Crystal record: AgCuSc2S4 (I-42m)

AgCuSc2S4 was built from AgCuAl2S4 (I-42m) by replacing Al by Sc.

How was it computed?
r2SCAN: meta-GGA DFT (our DFT code), gave the structure
HSE06: hybrid DFT (VASP), at the r2SCAN geometry
PBEsol: plane-wave DFT (our DFT code), relaxed for itself

Computing times, on virtual CPUs of a shared AMD EPYC server
Method | k-points | One run
r2SCAN (our DFT code) | 7×7×7 | 55 s on 1 CPU
PBEsol (our DFT code) | 7×7×7 | 50 s on 1 CPU
r2SCAN+D3(BJ) (our DFT code) | 7×7×7 | 45 s on 1 CPU
B1WC (VASP) | 4×4×4 | not given
HSE06 (VASP) | 4×4×4 | not given
One run is the wall time to compute the 8-atom cell from scratch, at fixed geometry with those k-points, plus any analysis of its bands, orbitals and charges, which differs between methods.

The formation energy's elemental references include the S8 molecule.

Where are the atoms?
The crystal is tetragonal (I-42m). Its primitive cell in POSCAR format:
AgCuSc2S4
1.0
-2.8816 2.8816 5.3815
2.8816 -2.8816 5.3815
2.8816 2.8816 -5.3815
Sc S Cu Ag
2 4 1 1
Direct
0.25 0.75 0.5
0.75 0.25 0.5
0.1446 0.6085 0
0.3915 0.3915 0.536
0.6085 0.1446 0
0.8554 0.8554 0.464
0.5 0.5 0
0 0 0

Sc has 4 S at 2.46 Å; Cu has 4 S at 2.31 Å; Ag has 4 S at 2.56 Å.

What is known of its stability?
At 0 K, r2SCAN finds no imaginary vibration at the zone centre, though PBEsol finds a vibration that is very soft or unstable.

What does the calculation predict?
Band gap (eV): r2SCAN gives 1.61, HSE06 gives 2.53, PBEsol gives 1.37
Formation energy (eV/atom): r2SCAN gives −1.345, PBEsol gives −1.152
Volume per atom (Å³): r2SCAN gives 22.34, PBEsol gives 21.59
Mean static permittivity: r2SCAN gives 9.8
Bulk modulus (GPa): PBEsol gives 72
Harmonic-mean electron mass (m_e): r2SCAN gives 1.512, PBEsol gives 1.342

In r2SCAN the valence edge is mainly S p and Cu d; the conduction edge is mainly Sc d. SOGGA11 in the program VASP disagrees on the harmonic-mean electron mass, giving 2.326 m_e.